Computed properties of HfNbPtSe6 (P3m1)

HfNbPtSe6 was derived from HfTiPtSe6 (P3m1; itself made from HfSe2 by substitution) by replacing Ti by Nb.

How was it computed?
PBE+D3(BJ): plane-wave DFT (VASP), gave the structure

Computing times, on virtual CPUs of a shared server
Method | k-points | One run
PBE+D3(BJ) (VASP) | 11×11×2 | 4.7 min on 2 CPUs
r2SCAN (VASP) | 11×11×2 | 10 min on 2 CPUs
One run is the wall time to compute the 9-atom cell from scratch, at fixed geometry with those k-points, plus any analysis of its bands, orbitals and charges, which differs between methods.

The density of states is a broadened average over interpolated bands, and can be 20% or more from the value at the Fermi level itself.

Where are the atoms?
The crystal is trigonal (P3m1). Its primitive cell in extended XYZ format, in Å:
9
Lattice="1.8166 3.1465 0 1.8166 -3.1465 0 0 0 -17.3011" pbc="T T T"
Nb 0 0 -0.151
Se 1.817 1.049 -13.057
Se 1.817 -1.049 -15.859
Se 1.817 1.049 -7.071
Se 1.817 -1.049 -9.812
Se 1.817 1.049 -1.744
Se 1.817 -1.049 -4.36
Hf 0 0 -11.437
Pt 0 0 -5.713

What does the calculation predict?
Formation energy (eV/atom): PBE+D3(BJ) gives −0.813
Volume per atom (Å³): PBE+D3(BJ) gives 21.98
Density of states at E_F (states/eV per atom): PBE+D3(BJ) gives 0.34

It has no band gap in PBE+D3(BJ), and the states at the Fermi level are mainly Nb d and Se p.